Relaxed structures: RbScO2

Films of RbScO2 with (11-20) faces were cut to different thicknesses. Each has the bulk's composition, and bare surfaces. The in-plane lattice was held at the bulk's, and all atoms relaxed.

RbScO2 (P63/mmc), relaxed in PBE:
{"group": "P6_3/mmc", "cell": {"a": 3.279, "c": 12.867}, "sites": [["O", "4f", "1/3", "2/3", 0.0838], ["Rb", "2d", "1/3", "2/3", 0.75], ["Sc", "2a", 0, 0, 0]]}

The (11-20) surface of RbScO2 (P63/mmc), 4.9 Å film, relaxed in PBE:
24
Lattice="12.8665 0 0 0 5.6785 0 0 0 16.2785" pbc="T T F"
Rb 3.217 0.327 5.742
Rb 9.65 5.352 5.742
O 7.471 1.147 6.533
O 11.829 1.147 6.533
O 1.038 4.531 6.533
O 5.395 4.531 6.533
Sc 0 2.839 6.73
Sc 6.433 2.839 6.73
Sc 0 0 8.139
Sc 6.433 0 8.139
O 1.102 1.868 8.139
O 5.331 1.868 8.139
Rb 9.65 2.064 8.139
Rb 3.217 3.614 8.139
O 7.536 3.81 8.139
O 11.764 3.81 8.139
Sc 0 2.839 9.548
Sc 6.433 2.839 9.548
O 7.471 1.147 9.746
O 11.829 1.147 9.746
O 1.038 4.531 9.746
O 5.395 4.531 9.746
Rb 3.217 0.327 10.537
Rb 9.65 5.352 10.537

The (11-20) surface of RbScO2 (P63/mmc), 6.6 Å film, relaxed in PBE:
32
Lattice="12.8665 0 0 0 5.6785 0 0 0 17.9178" pbc="T T F"
Rb 3.217 0.352 5.656
Rb 9.65 5.327 5.656
O 7.486 1.157 6.491
O 11.814 1.157 6.491
O 1.053 4.521 6.491
O 5.381 4.521 6.491
Sc 0 2.839 6.912
Sc 6.433 2.839 6.912
Sc 0 0 7.812
Sc 6.433 0 7.812
O 1.119 1.778 8.13
O 5.314 1.778 8.13
Rb 9.65 2.053 8.117
Rb 3.217 3.626 8.117
O 7.552 3.9 8.13
O 11.747 3.9 8.13
Rb 3.217 0.787 9.801
O 7.552 1.061 9.788
O 11.747 1.061 9.788
O 1.119 4.617 9.788
O 5.314 4.617 9.788
Rb 9.65 4.892 9.801
Sc 0 2.839 10.105
Sc 6.433 2.839 10.105
Sc 0 0 11.006
Sc 6.433 0 11.006
O 1.053 1.682 11.427
O 5.381 1.682 11.427
O 7.486 3.997 11.427
O 11.814 3.997 11.427
Rb 9.65 2.488 12.261
Rb 3.217 3.191 12.261

The (11-20) surface of RbScO2 (P63/mmc), 8.2 Å film, relaxed in PBE:
40
Lattice="12.8665 0 0 0 5.6785 0 0 0 19.557" pbc="T T F"
Rb 3.217 0.293 5.586
Rb 9.65 5.386 5.586
O 7.483 1.144 6.532
O 11.817 1.144 6.532
O 1.05 4.535 6.532
O 5.383 4.535 6.532
Sc 0 2.839 6.82
Sc 6.433 2.839 6.82
Rb 9.65 1.991 8.04
Rb 3.217 3.687 8.04
Sc 0 0 8.063
Sc 6.433 0 8.063
O 1.102 1.874 8.163
O 5.331 1.874 8.163
O 7.535 3.805 8.163
O 11.764 3.805 8.163
Rb 3.217 0.846 9.779
O 7.473 0.971 9.779
O 11.827 0.971 9.779
Sc 0 2.839 9.779
Sc 6.433 2.839 9.779
O 1.04 4.707 9.779
O 5.394 4.707 9.779
Rb 9.65 4.832 9.779
O 1.102 1.874 11.394
O 5.331 1.874 11.394
O 7.535 3.805 11.394
O 11.764 3.805 11.394
Sc 0 0 11.494
Sc 6.433 0 11.494
Rb 9.65 1.991 11.517
Rb 3.217 3.687 11.517
Sc 0 2.839 12.737
Sc 6.433 2.839 12.737
O 7.483 1.144 13.025
O 11.817 1.144 13.025
O 1.05 4.535 13.025
O 5.383 4.535 13.025
Rb 3.217 0.293 13.971
Rb 9.65 5.386 13.971
